Relaxed structures: Pt3Al

Biaxial strain was applied to Pt3Al in the (110) plane. Positive strain is tensile. The atoms and the rest of the lattice relaxed, so that the only stress is the imposed one.

Pt3Al (Pm-3m), relaxed in vdW-DF3-opt2 (Quantum ESPRESSO):
{"group": "Pm-3m", "cell": {"a": 3.901}, "sites": [["Al", "1a", 0, 0, 0], ["Pt", "3c", 0, 0.5, 0.5]]}

Pt3Al (Pm-3m), relaxed in HSE06 (VASP):
{"group": "Pm-3m", "cell": {"a": 3.88}, "sites": [["Al", "1a", 0, 0, 0], ["Pt", "3c", 0, 0.5, 0.5]]}

Pt3Al (Pm-3m), -1.6% biaxial strain in the (110) plane, relaxed in r2SCAN (VASP):
{"group": "Cmmm", "cell": {"a": 5.415, "b": 5.591, "c": 3.829}, "sites": [["Al", "2a", 0, 0, 0], ["Pt", "2b", 0, 0.5, 0], ["Pt", "4f", 0.25, 0.25, 0.5]]}

Pt3Al (Pm-3m), -1.6% biaxial strain in the (110) plane, relaxed in PBEsol (VASP):
{"group": "Cmmm", "cell": {"a": 5.389, "b": 5.562, "c": 3.811}, "sites": [["Al", "2a", 0, 0, 0], ["Pt", "2b", 0, 0.5, 0], ["Pt", "4f", 0.25, 0.25, 0.5]]}

Pt3Al (Pm-3m), -1.6% biaxial strain in the (110) plane, relaxed in vdW-DF3-opt2 (Quantum ESPRESSO):
{"group": "Cmmm", "cell": {"a": 5.429, "b": 5.606, "c": 3.839}, "sites": [["Al", "2a", 0, 0, 0], ["Pt", "2b", 0, 0.5, 0], ["Pt", "4f", 0.25, 0.25, 0.5]]}

Pt3Al (Pm-3m), -1.6% biaxial strain in the (110) plane, relaxed in LAK (VASP):
{"group": "Cmmm", "cell": {"a": 5.466, "b": 5.644, "c": 3.865}, "sites": [["Al", "2a", 0, 0, 0], ["Pt", "2b", 0, 0.5, 0], ["Pt", "4f", 0.25, 0.25, 0.5]]}

Pt3Al (Pm-3m), -1.6% biaxial strain in the (110) plane, relaxed in HSE06 (VASP):
{"group": "Cmmm", "cell": {"a": 5.399, "b": 5.574, "c": 3.818}, "sites": [["Al", "2a", 0, 0, 0], ["Pt", "2b", 0, 0.5, 0], ["Pt", "4f", 0.25, 0.25, 0.5]]}

Pt3Al (Pm-3m), -1.6% biaxial strain in the (110) plane, relaxed in LDA (SIESTA):
{"group": "Cmmm", "cell": {"a": 5.361, "b": 5.534, "c": 3.791}, "sites": [["Al", "2a", 0, 0, 0], ["Pt", "2b", 0, 0.5, 0], ["Pt", "4f", 0.25, 0.25, 0.5]]}

Pt3Al (Pm-3m), -0.8% biaxial strain in the (110) plane, relaxed in r2SCAN (VASP):
{"group": "Cmmm", "cell": {"a": 5.459, "b": 5.543, "c": 3.86}, "sites": [["Al", "2a", 0, 0, 0], ["Pt", "2b", 0, 0.5, 0], ["Pt", "4f", 0.25, 0.25, 0.5]]}

Pt3Al (Pm-3m), -0.8% biaxial strain in the (110) plane, relaxed in PBEsol (VASP):
{"group": "Cmmm", "cell": {"a": 5.433, "b": 5.516, "c": 3.842}, "sites": [["Al", "2a", 0, 0, 0], ["Pt", "2b", 0, 0.5, 0], ["Pt", "4f", 0.25, 0.25, 0.5]]}

Pt3Al (Pm-3m), -0.8% biaxial strain in the (110) plane, relaxed in vdW-DF3-opt2 (Quantum ESPRESSO):
{"group": "Cmmm", "cell": {"a": 5.473, "b": 5.558, "c": 3.87}, "sites": [["Al", "2a", 0, 0, 0], ["Pt", "2b", 0, 0.5, 0], ["Pt", "4f", 0.25, 0.25, 0.5]]}

Pt3Al (Pm-3m), -0.8% biaxial strain in the (110) plane, relaxed in LAK (VASP):
{"group": "Cmmm", "cell": {"a": 5.51, "b": 5.596, "c": 3.896}, "sites": [["Al", "2a", 0, 0, 0], ["Pt", "2b", 0, 0.5, 0], ["Pt", "4f", 0.25, 0.25, 0.5]]}

Pt3Al (Pm-3m), -0.8% biaxial strain in the (110) plane, relaxed in HSE06 (VASP):
{"group": "Cmmm", "cell": {"a": 5.443, "b": 5.529, "c": 3.849}, "sites": [["Al", "2a", 0, 0, 0], ["Pt", "2b", 0, 0.5, 0], ["Pt", "4f", 0.25, 0.25, 0.5]]}

Pt3Al (Pm-3m), -0.8% biaxial strain in the (110) plane, relaxed in LDA (SIESTA):
{"group": "Cmmm", "cell": {"a": 5.405, "b": 5.488, "c": 3.822}, "sites": [["Al", "2a", 0, 0, 0], ["Pt", "2b", 0, 0.5, 0], ["Pt", "4f", 0.25, 0.25, 0.5]]}

Pt3Al (Pm-3m), +0.8% biaxial strain in the (110) plane, relaxed in r2SCAN (VASP):
{"group": "Cmmm", "cell": {"a": 5.467, "b": 5.547, "c": 3.922}, "sites": [["Al", "2a", 0, 0, 0], ["Pt", "2b", 0, 0.5, 0], ["Pt", "4f", 0.25, 0.25, 0.5]]}

Pt3Al (Pm-3m), +0.8% biaxial strain in the (110) plane, relaxed in PBEsol (VASP):
{"group": "Cmmm", "cell": {"a": 5.442, "b": 5.521, "c": 3.904}, "sites": [["Al", "2a", 0, 0, 0], ["Pt", "2b", 0, 0.5, 0], ["Pt", "4f", 0.25, 0.25, 0.5]]}

Pt3Al (Pm-3m), +0.8% biaxial strain in the (110) plane, relaxed in vdW-DF3-opt2 (Quantum ESPRESSO):
{"group": "Cmmm", "cell": {"a": 5.481, "b": 5.561, "c": 3.932}, "sites": [["Al", "2a", 0, 0, 0], ["Pt", "2b", 0, 0.5, 0], ["Pt", "4f", 0.25, 0.25, 0.5]]}

Pt3Al (Pm-3m), +0.8% biaxial strain in the (110) plane, relaxed in LAK (VASP):
{"group": "Cmmm", "cell": {"a": 5.518, "b": 5.599, "c": 3.959}, "sites": [["Al", "2a", 0, 0, 0], ["Pt", "2b", 0, 0.5, 0], ["Pt", "4f", 0.25, 0.25, 0.5]]}

Pt3Al (Pm-3m), +0.8% biaxial strain in the (110) plane, relaxed in HSE06 (VASP):
{"group": "Cmmm", "cell": {"a": 5.451, "b": 5.53, "c": 3.911}, "sites": [["Al", "2a", 0, 0, 0], ["Pt", "2b", 0, 0.5, 0], ["Pt", "4f", 0.25, 0.25, 0.5]]}

Pt3Al (Pm-3m), +0.8% biaxial strain in the (110) plane, relaxed in LDA (SIESTA):
{"group": "Cmmm", "cell": {"a": 5.414, "b": 5.492, "c": 3.884}, "sites": [["Al", "2a", 0, 0, 0], ["Pt", "2b", 0, 0.5, 0], ["Pt", "4f", 0.25, 0.25, 0.5]]}

Pt3Al (Pm-3m), +1.6% biaxial strain in the (110) plane, relaxed in r2SCAN (VASP):
{"group": "Cmmm", "cell": {"a": 5.434, "b": 5.591, "c": 3.953}, "sites": [["Al", "2a", 0, 0, 0], ["Pt", "2b", 0, 0.5, 0], ["Pt", "4f", 0.25, 0.25, 0.5]]}

Pt3Al (Pm-3m), +1.6% biaxial strain in the (110) plane, relaxed in PBEsol (VASP):
{"group": "Cmmm", "cell": {"a": 5.41, "b": 5.565, "c": 3.935}, "sites": [["Al", "2a", 0, 0, 0], ["Pt", "2b", 0, 0.5, 0], ["Pt", "4f", 0.25, 0.25, 0.5]]}

Pt3Al (Pm-3m), +1.6% biaxial strain in the (110) plane, relaxed in vdW-DF3-opt2 (Quantum ESPRESSO):
{"group": "Cmmm", "cell": {"a": 5.448, "b": 5.605, "c": 3.963}, "sites": [["Al", "2a", 0, 0, 0], ["Pt", "2b", 0, 0.5, 0], ["Pt", "4f", 0.25, 0.25, 0.5]]}

Pt3Al (Pm-3m), +1.6% biaxial strain in the (110) plane, relaxed in LAK (VASP):
{"group": "Cmmm", "cell": {"a": 5.485, "b": 5.643, "c": 3.99}, "sites": [["Al", "2a", 0, 0, 0], ["Pt", "2b", 0, 0.5, 0], ["Pt", "4f", 0.25, 0.25, 0.5]]}

Pt3Al (Pm-3m), +1.6% biaxial strain in the (110) plane, relaxed in HSE06 (VASP):
{"group": "Cmmm", "cell": {"a": 5.419, "b": 5.574, "c": 3.942}, "sites": [["Al", "2a", 0, 0, 0], ["Pt", "2b", 0, 0.5, 0], ["Pt", "4f", 0.25, 0.25, 0.5]]}

Pt3Al (Pm-3m), +1.6% biaxial strain in the (110) plane, relaxed in LDA (SIESTA):
{"group": "Cmmm", "cell": {"a": 5.381, "b": 5.536, "c": 3.914}, "sites": [["Al", "2a", 0, 0, 0], ["Pt", "2b", 0, 0.5, 0], ["Pt", "4f", 0.25, 0.25, 0.5]]}

Pt3Al (Pm-3m), +1.6% biaxial strain in the (110) plane, other dimensions held, relaxed in r2SCAN (VASP):
{"group": "Cmmm", "cell": {"a": 5.503, "b": 5.591, "c": 3.953}, "sites": [["Al", "2a", 0, 0, 0], ["Pt", "2b", 0, 0.5, 0], ["Pt", "4f", 0.25, 0.25, 0.5]]}

Pt3Al (Pm-3m), +1.6% biaxial strain in the (110) plane, other dimensions held, relaxed in PBEsol (VASP):
{"group": "Cmmm", "cell": {"a": 5.477, "b": 5.565, "c": 3.935}, "sites": [["Al", "2a", 0, 0, 0], ["Pt", "2b", 0, 0.5, 0], ["Pt", "4f", 0.25, 0.25, 0.5]]}

Pt3Al (Pm-3m), +1.6% biaxial strain in the (110) plane, other dimensions held, relaxed in vdW-DF3-opt2 (Quantum ESPRESSO):
{"group": "Cmmm", "cell": {"a": 5.517, "b": 5.605, "c": 3.963}, "sites": [["Al", "2a", 0, 0, 0], ["Pt", "2b", 0, 0.5, 0], ["Pt", "4f", 0.25, 0.25, 0.5]]}

Pt3Al (Pm-3m), +1.6% biaxial strain in the (110) plane, other dimensions held, relaxed in LAK (VASP):
{"group": "Cmmm", "cell": {"a": 5.554, "b": 5.643, "c": 3.99}, "sites": [["Al", "2a", 0, 0, 0], ["Pt", "2b", 0, 0.5, 0], ["Pt", "4f", 0.25, 0.25, 0.5]]}

Pt3Al (Pm-3m), +1.6% biaxial strain in the (110) plane, other dimensions held, relaxed in HSE06 (VASP):
{"group": "Cmmm", "cell": {"a": 5.487, "b": 5.574, "c": 3.942}, "sites": [["Al", "2a", 0, 0, 0], ["Pt", "2b", 0, 0.5, 0], ["Pt", "4f", 0.25, 0.25, 0.5]]}

Pt3Al (Pm-3m), +1.6% biaxial strain in the (110) plane, other dimensions held, relaxed in LDA (SIESTA):
{"group": "Cmmm", "cell": {"a": 5.449, "b": 5.536, "c": 3.914}, "sites": [["Al", "2a", 0, 0, 0], ["Pt", "2b", 0, 0.5, 0], ["Pt", "4f", 0.25, 0.25, 0.5]]}
